Crystal record: Cu4Ag2Al9 (P-1)

Cu4Ag2Al9 was derived from Ag2Al3 (C2/m) by replacing 66.7% of the Ag by Cu in an ordered pattern, then rearranging the Cu and Ag atoms into a pattern of space group P-1.

Method
We optimised the atoms and lattice with plane-wave r2SCAN in VASP, keeping the symmetry. For comparison we relaxed it with the machine-learned potential PET-MAD-S 1.6.

Computing times, on virtual CPUs of a shared Intel Xeon server
Method | k-points | One run
r2SCAN (VASP) | 7×5×7 | not given
r2SCAN (GPAW) | 7×5×7 | 10 min on 8 CPUs
SCAN+rVV10 (VASP) | 7×5×7 | not given
PET-MAD-S 1.6 | n/a | under 1 s on 1 CPU
One run is the wall time to compute the 15-atom cell from scratch, at fixed geometry with those k-points, plus any analysis of its bands, orbitals and charges, which differs between methods.

The density of states is a broadened average over interpolated bands, and can be 20% or more from the value at the Fermi level itself. The k-mesh alone can make changes of about 3% in the density of states, so its trend here is hardly resolved.

Structure
The crystal is triclinic, P-1 (No. 2), with a = 4.722 Å, b = 6.998 Å, c = 7.057 Å, α = 88.5°, β = 71.0°, γ = 86.1°. Its sites are Al 1e (1/2, 1/2, 0), 2i (0.167, 0.166, 0.995), 2i (0.109, 0.491, 0.782), 2i (0.558, 0.166, 0.215), 2i (0.235, 0.827, 0.207); Cu 2i (0.316, 0.494, 0.392), 2i (0.365, 0.168, 0.610); Ag 2i (0.035, 0.824, 0.599).

Stability
At 0 K, PET-MAD-S 1.6 finds no imaginary vibration in a supercell of 60 atoms.

Properties
Formation energy (eV/atom): r2SCAN gives −0.051, PET-MAD-S 1.6 gives −0.056
Volume per atom (Å³): r2SCAN gives 14.66, PET-MAD-S 1.6 gives 14.72
Bulk modulus (GPa): PET-MAD-S 1.6 gives 98
Density of states within 0.4 eV of E_F (states/eV per atom): r2SCAN gives 0.30

It has no band gap in r2SCAN.